Tetragonal Ni3PdSi4 from first principles

This crystal was modelled from NiSi (Pmmn) by replacing 25% of the Ni by Pd in an ordered pattern.

Method
Structure relaxed by r2SCAN in a DFT program. Relaxed separately: PBEsol and the machine-learned potential SevenNet-0.

Computing times, on virtual CPUs of a shared AMD EPYC server
Method | k-points | One run
r2SCAN | 10×10×10 | 97 s on 1 CPU
PBEsol | 10×10×10 | 68 s on 1 CPU
SevenNet-0 | n/a | under 1 s on 1 CPU
One run is the wall time to compute the 8-atom cell from scratch, at fixed geometry with those k-points, plus any analysis of its bands, orbitals and charges, which differs between methods.

The properties listed below are for a state with no moment on Ni. The density of states is a broadened average over interpolated bands, and can be 20% or more from the value at the Fermi level itself.

Structure
data_Ni3PdSi4
_symmetry_space_group_name_H-M 'I4mm'
_symmetry_Int_Tables_number 107
_cell_length_a 4.517
_cell_length_b 4.517
_cell_length_c 9.51
_cell_angle_alpha 90
_cell_angle_beta 90
_cell_angle_gamma 90
loop_
_atom_site_label
_atom_site_fract_x
_atom_site_fract_y
_atom_site_fract_z
Si1 0 0 0.3374
Si2 0 0 0.8215
Si3 0 0.5 0.1749
Pd1 0 0 0.0754
Ni1 0 0 0.5802
Ni2 0 0.5 0.4179

Properties
Formation energy (eV/atom): r2SCAN gives −0.384, PBEsol gives −0.522, SevenNet-0 gives −0.441
Volume per atom (Å³): r2SCAN gives 12.13, PBEsol gives 12.05, SevenNet-0 gives 12.33
Density of states within 0.4 eV of E_F (states/eV per atom): r2SCAN gives 0.28, PBEsol gives 0.30

It has no band gap in r2SCAN, and the states at the Fermi level are mainly Ni d and Si p.

Stability
At 0 K, r2SCAN finds almost no stiffness against one strain.